Relaxed structures: MnCo4Ni4

Films of MnCo4Ni4 with (100) faces were cut to different thicknesses. Each has the bulk's composition, and bare surfaces. Indices refer to the conventional cell of the ordered crystal (I4/mmm). The in-plane lattice was held at the bulk's, and all atoms relaxed.

The (100) surface of MnCo4Ni4 (I4/mmm), 3.7 Å film, spin-polarized, relaxed in PBEsol:
9
Lattice="7.4072 0 0 0 3.4759 0 0 0 15.5013" pbc="T T F"
Co 0 0 6.628
Ni 2.444 0 6.585
Ni 4.963 0 6.585
Co 1.18 1.738 7.751
Mn 3.704 1.738 7.751
Co 6.227 1.738 7.751
Co 0 0 8.873
Ni 2.444 0 8.917
Ni 4.963 0 8.917

The (100) surface of MnCo4Ni4 (I4/mmm), 3.7 Å film, spin-polarized, relaxed in r2SCAN:
9
Lattice="7.5049 0 0 0 3.5025 0 0 0 15.5013" pbc="T T F"
Co 0 0 6.639
Ni 2.461 0 6.573
Ni 5.044 0 6.573
Co 1.195 1.751 7.751
Mn 3.752 1.751 7.751
Co 6.309 1.751 7.751
Co 0 0 8.862
Ni 2.461 0 8.929
Ni 5.044 0 8.929

The (100) surface of MnCo4Ni4 (I4/mmm), 7.4 Å film, spin-polarized, relaxed in PBEsol:
18
Lattice="7.4072 0 0 0 3.4759 0 0 0 19.2049" pbc="T T F"
Co 0 0 6.634
Ni 2.447 0 6.59
Ni 4.961 0 6.59
Co 1.183 1.738 7.731
Mn 3.704 1.738 7.721
Co 6.224 1.738 7.731
Co 0 0 8.935
Ni 2.454 0 9.009
Ni 4.953 0 9.009
Ni 1.249 1.738 10.196
Ni 6.158 1.738 10.196
Co 3.704 1.738 10.27
Mn 0 0 11.484
Co 2.521 0 11.474
Co 4.887 0 11.474
Ni 1.257 1.738 12.615
Co 3.704 1.738 12.57
Ni 6.15 1.738 12.615

The (100) surface of MnCo4Ni4 (I4/mmm), 7.4 Å film, spin-polarized, relaxed in r2SCAN:
18
Lattice="7.5049 0 0 0 3.5025 0 0 0 19.2049" pbc="T T F"
Ni 2.448 0 6.55
Ni 5.057 0 6.55
Co 0 0 6.654
Mn 3.752 1.751 7.649
Co 1.193 1.751 7.711
Co 6.312 1.751 7.711
Co 0 0 8.961
Ni 2.493 0 9.009
Ni 5.012 0 9.009
Ni 1.259 1.751 10.196
Co 3.752 1.751 10.244
Ni 6.246 1.751 10.196
Co 2.56 0 11.494
Co 4.945 0 11.494
Mn 0 0 11.555
Co 3.752 1.751 12.551
Ni 1.304 1.751 12.655
Ni 6.201 1.751 12.655

The (100) surface of MnCo4Ni4 (I4/mmm), 11.1 Å film, spin-polarized, relaxed in PBEsol:
27
Lattice="7.4072 0 0 0 3.4759 0 0 0 22.9085" pbc="T T F"
Co 0 0 6.636
Ni 2.445 0 6.594
Ni 4.962 0 6.594
Co 1.184 1.738 7.726
Mn 3.704 1.738 7.726
Co 6.223 1.738 7.726
Co 0 0 8.944
Ni 2.452 0 9.008
Ni 4.955 0 9.008
Ni 1.248 1.738 10.204
Ni 6.16 1.738 10.204
Co 3.704 1.738 10.272
Mn 0 0 11.454
Co 2.514 0 11.454
Co 4.894 0 11.454
Co 3.704 1.738 12.636
Ni 1.248 1.738 12.704
Ni 6.16 1.738 12.704
Ni 2.452 0 13.9
Ni 4.955 0 13.9
Co 0 0 13.964
Co 1.184 1.738 15.183
Mn 3.704 1.738 15.182
Co 6.223 1.738 15.183
Co 0 0 16.272
Ni 2.445 0 16.314
Ni 4.962 0 16.314

The (100) surface of MnCo4Ni4 (I4/mmm), 11.1 Å film, spin-polarized, relaxed in r2SCAN:
27
Lattice="7.5049 0 0 0 3.5025 0 0 0 22.9085" pbc="T T F"
Ni 2.457 0 6.526
Ni 5.048 0 6.526
Co 0 0 6.595
Mn 3.752 1.751 7.646
Co 1.191 1.751 7.668
Co 6.314 1.751 7.668
Co 0 0 8.903
Ni 2.487 0 8.982
Ni 5.018 0 8.982
Ni 1.268 1.751 10.173
Ni 6.236 1.751 10.173
Co 3.752 1.751 10.257
Mn 0 0 11.454
Co 2.557 0 11.454
Co 4.948 0 11.454
Ni 1.268 1.751 12.735
Co 3.752 1.751 12.652
Ni 6.236 1.751 12.735
Ni 2.487 0 13.926
Ni 5.018 0 13.926
Co 0 0 14.005
Co 1.191 1.751 15.24
Co 6.314 1.751 15.24
Mn 3.752 1.751 15.263
Co 0 0 16.314
Ni 2.457 0 16.382
Ni 5.048 0 16.382

The (100) surface of MnCo4Ni4 (I4/mmm), 14.8 Å film, spin-polarized, relaxed in PBEsol:
36
Lattice="7.4072 0 0 0 3.4759 0 0 0 26.6121" pbc="T T F"
Co 0 0 6.631
Ni 2.446 0 6.589
Ni 4.961 0 6.589
Co 1.184 1.738 7.721
Mn 3.704 1.738 7.725
Co 6.223 1.738 7.721
Co 0 0 8.939
Ni 2.451 0 9.006
Ni 4.956 0 9.006
Ni 1.248 1.738 10.203
Ni 6.159 1.738 10.203
Co 3.704 1.738 10.273
Mn 0 0 11.457
Co 2.514 0 11.451
Co 4.893 0 11.451
Co 3.704 1.738 12.645
Ni 1.251 1.738 12.704
Ni 6.156 1.738 12.704
Ni 2.453 0 13.908
Ni 4.954 0 13.908
Co 0 0 13.967
Co 1.19 1.738 15.161
Mn 3.704 1.738 15.155
Co 6.218 1.738 15.161
Co 0 0 16.339
Ni 2.456 0 16.409
Ni 4.951 0 16.409
Ni 1.252 1.738 17.606
Ni 6.155 1.738 17.606
Co 3.704 1.738 17.673
Mn 0 0 18.888
Co 2.519 0 18.891
Co 4.888 0 18.891
Ni 1.258 1.738 20.023
Co 3.704 1.738 19.981
Ni 6.149 1.738 20.023

The (100) surface of MnCo4Ni4 (I4/mmm), 14.8 Å film, spin-polarized, relaxed in r2SCAN:
36
Lattice="7.5049 0 0 0 3.5025 0 0 0 26.6121" pbc="T T F"
Ni 2.458 0 6.515
Ni 5.047 0 6.515
Co 0 0 6.582
Mn 3.752 1.751 7.634
Co 1.191 1.751 7.655
Co 6.314 1.751 7.655
Co 0 0 8.883
Ni 2.485 0 8.963
Ni 5.02 0 8.963
Ni 1.269 1.751 10.156
Co 3.752 1.751 10.234
Ni 6.236 1.751 10.156
Mn 0 0 11.437
Co 2.561 0 11.428
Co 4.944 0 11.428
Co 3.752 1.751 12.618
Ni 1.275 1.751 12.709
Ni 6.23 1.751 12.709
Ni 2.478 0 13.904
Ni 5.027 0 13.904
Co 0 0 13.994
Co 1.192 1.751 15.184
Mn 3.752 1.751 15.175
Co 6.313 1.751 15.184
Co 0 0 16.378
Ni 2.484 0 16.456
Ni 5.021 0 16.456
Ni 1.268 1.751 17.649
Ni 6.237 1.751 17.649
Co 3.752 1.751 17.729
Mn 0 0 18.978
Co 2.562 0 18.957
Co 4.943 0 18.957
Co 3.752 1.751 20.03
Ni 1.294 1.751 20.097
Ni 6.211 1.751 20.097
